Relaxed structures: Ag8Sn

In Ag8Sn, one Ag atom in 24 (next to 10 Ag and 2 Sn) was replaced by Cu or Pb. All runs used one cell of 27 atoms, in which the atoms and the lattice relaxed.

Cu substituting for Ag (next to 10 Ag and 2 Sn) in Ag8Sn (I4/mmm), 1 in 24, relaxed in r2SCAN:
{"group": "Fmm2", "cell": {"a": 12.418, "b": 12.486, "c": 12.346}, "sites": [["Ag", "4a", 0, 0, 0.6685], ["Ag", "8c", 0, 0.1639, 0.1723], ["Ag", "8c", 0, 0.1668, 0.8306], ["Ag", "8d", 0.1658, 0, 0.171], ["Ag", "8d", 0.1673, 0, 0.8313], ["Ag", "8d", 0.1699, 0, 0.4983], ["Ag", "16e", 0.1678, 0.165, 0.3316], ["Ag", "16e", 0.168, 0.1667, 0.6677], ["Ag", "16e", 0.1681, 0.1672, 0.0004], ["Cu", "4a", 0, 0, 0.3338], ["Sn", "4a", 0, 0, 0.0002], ["Sn", "8c", 0, 0.1626, 0.4959]]}

Cu substituting for Ag (next to 10 Ag and 2 Sn) in Ag8Sn (I4/mmm), 1 in 24, relaxed in PBEsol:
{"group": "Fmm2", "cell": {"a": 12.27, "b": 12.334, "c": 12.204}, "sites": [["Ag", "4a", 0, 0, 0.6685], ["Ag", "8c", 0, 0.1643, 0.1715], ["Ag", "8c", 0, 0.1669, 0.8309], ["Ag", "8d", 0.1659, 0, 0.1705], ["Ag", "8d", 0.1673, 0, 0.8316], ["Ag", "8d", 0.169, 0, 0.4984], ["Ag", "16e", 0.1673, 0.1651, 0.332], ["Ag", "16e", 0.1679, 0.1668, 0.6677], ["Ag", "16e", 0.1683, 0.167, 0.0003], ["Cu", "4a", 0, 0, 0.3321], ["Sn", "4a", 0, 0, 0.0001], ["Sn", "8c", 0, 0.1634, 0.4968]]}

Cu substituting for Ag (next to 10 Ag and 2 Sn) in Ag8Sn (I4/mmm), 1 in 24, relaxed in HSE06:
{"group": "Fmm2", "cell": {"a": 12.502, "b": 12.552, "c": 12.451}, "sites": [["Ag", "4a", 0, 0, 0.668], ["Ag", "8c", 0, 0.1644, 0.1712], ["Ag", "8c", 0, 0.1668, 0.8312], ["Ag", "8d", 0.166, 0, 0.1704], ["Ag", "8d", 0.1673, 0, 0.8316], ["Ag", "8d", 0.1687, 0, 0.4982], ["Ag", "16e", 0.1673, 0.1651, 0.3319], ["Ag", "16e", 0.1678, 0.167, 0.0003], ["Ag", "16e", 0.1679, 0.1668, 0.6676], ["Cu", "4a", 0, 0, 0.3338], ["Sn", "4a", 0, 0, 0.0002], ["Sn", "8c", 0, 0.1633, 0.4966]]}

Pb substituting for Ag (next to 10 Ag and 2 Sn) in Ag8Sn (I4/mmm), 1 in 24, relaxed in r2SCAN:
{"group": "Fmm2", "cell": {"a": 12.241, "b": 12.881, "c": 12.613}, "sites": [["Ag", "4a", 0, 0, 0.3284], ["Ag", "8c", 0, 0.1666, 0.1684], ["Ag", "8c", 0, 0.1706, 0.834], ["Ag", "8d", 0.1665, 0, 0.498], ["Ag", "8d", 0.1686, 0, 0.1679], ["Ag", "8d", 0.1748, 0, 0.8374], ["Ag", "16e", 0.1684, 0.1666, 0.3304], ["Ag", "16e", 0.1701, 0.1702, 0.668], ["Ag", "16e", 0.1709, 0.1655, 0], ["Pb", "4a", 0, 0, 0.6768], ["Sn", "4a", 0, 0, 0.0019], ["Sn", "8c", 0, 0.1726, 0.494]]}

Pb substituting for Ag (next to 10 Ag and 2 Sn) in Ag8Sn (I4/mmm), 1 in 24, relaxed in PBEsol:
{"group": "Fmm2", "cell": {"a": 12.069, "b": 12.701, "c": 12.497}, "sites": [["Ag", "4a", 0, 0, 0.3287], ["Ag", "8c", 0, 0.1667, 0.1684], ["Ag", "8c", 0, 0.1699, 0.8339], ["Ag", "8d", 0.1658, 0, 0.4985], ["Ag", "8d", 0.1687, 0, 0.1677], ["Ag", "8d", 0.1743, 0, 0.8376], ["Ag", "16e", 0.1683, 0.1666, 0.3305], ["Ag", "16e", 0.1696, 0.1699, 0.6676], ["Ag", "16e", 0.1709, 0.1654, 0], ["Pb", "4a", 0, 0, 0.6771], ["Sn", "4a", 0, 0, 0.0022], ["Sn", "8c", 0, 0.173, 0.4937]]}

Pb substituting for Ag (next to 10 Ag and 2 Sn) in Ag8Sn (I4/mmm), 1 in 24, relaxed in HSE06:
{"group": "Fmm2", "cell": {"a": 12.306, "b": 12.988, "c": 12.674}, "sites": [["Ag", "4a", 0, 0, 0.3289], ["Ag", "8c", 0, 0.1667, 0.1678], ["Ag", "8c", 0, 0.1698, 0.8345], ["Ag", "8d", 0.1654, 0, 0.498], ["Ag", "8d", 0.1684, 0, 0.1677], ["Ag", "8d", 0.1741, 0, 0.8375], ["Ag", "16e", 0.1682, 0.1667, 0.3306], ["Ag", "16e", 0.1694, 0.1699, 0.6677], ["Ag", "16e", 0.1703, 0.1655, 0.0001], ["Pb", "4a", 0, 0, 0.6763], ["Sn", "4a", 0, 0, 0.0024], ["Sn", "8c", 0, 0.1727, 0.4939]]}
